Trigonal Cd3BeSe3Te from first principles

Cd3BeSe3Te was derived from Cd3ZnSe3Te (P3m1; itself made from CdSe by substitution) by replacing Zn by Be.

The geometry is from PBEsol (VASP, 450 eV cutoff) under symmetry constraints. Single-point runs followed with the hybrid HSE06 (VASP). Values from the machine-learned potential PET-OMAD-S follow a separate relaxation.

Computing times, on virtual CPUs of a shared server
Method | k-points | Work | Runs | Total CPU time
PBEsol (VASP) | 6×6×2 | 6 cells of 8 atoms, relaxed, some with phonons, elastic constants and permittivity | 239 | 9.1 h
r2SCAN (VASP) | 6×6×2 | 6 cells of 8 atoms, relaxed, some with phonons | 144 | 23 h
HSE06 (VASP) | 4×4×1 | 6 cells of 8 atoms, fixed geometry | 7 | 52 min
PET-OMAD-S | n/a | 6 cells of 8 atoms, relaxed, some with phonons and elastic constants | 321 | 1.8 min
This crystal was computed as one of a series. A total includes any relaxation, mostly from another method's geometry, and further runs for band edges, spin states, other properties or references, whose cells and meshes can differ.

Spin-orbit coupling is left out of the properties listed below, though the crystal holds Te.

data_Cd3BeSe3Te
_symmetry_space_group_name_H-M 'P3m1'
_symmetry_Int_Tables_number 156
_cell_length_a 4.202
_cell_length_b 4.202
_cell_length_c 13.952
_cell_angle_alpha 90
_cell_angle_beta 90
_cell_angle_gamma 120
loop_
_atom_site_label
_atom_site_fract_x
_atom_site_fract_y
_atom_site_fract_z
Be1 0 0 0.4888
Se1 0 0 0.8137
Se2 0.3333 0.6667 0.0716
Se3 0 0 0.3297
Cd1 0.3333 0.6667 0.7423
Cd2 0.3333 0.6667 0.2589
Cd3 0 0 0.0012
Te1 0.3333 0.6667 0.5422

Be has 1 Se at 2.22 and 3 Te at 2.54 Å.

Band gap (eV): PBEsol gives 0.79, HSE06 gives 1.83
Formation energy (eV/atom): PBEsol gives −0.496, PET-OMAD-S gives −0.505
Volume per atom (Å³): PBEsol gives 26.67, PET-OMAD-S gives 26.60
Bulk modulus (GPa): PBEsol gives 53, PET-OMAD-S gives 52
Harmonic-mean electron mass (m_e): PBEsol gives 0.089
Harmonic-mean hole mass (m_e): PBEsol gives 0.23

In PBEsol the gap is direct; the valence edge is mainly Se p and Te p; the conduction edge is mainly Cd s and Se s.

At 0 K, PBEsol finds no imaginary vibration at the zone centre.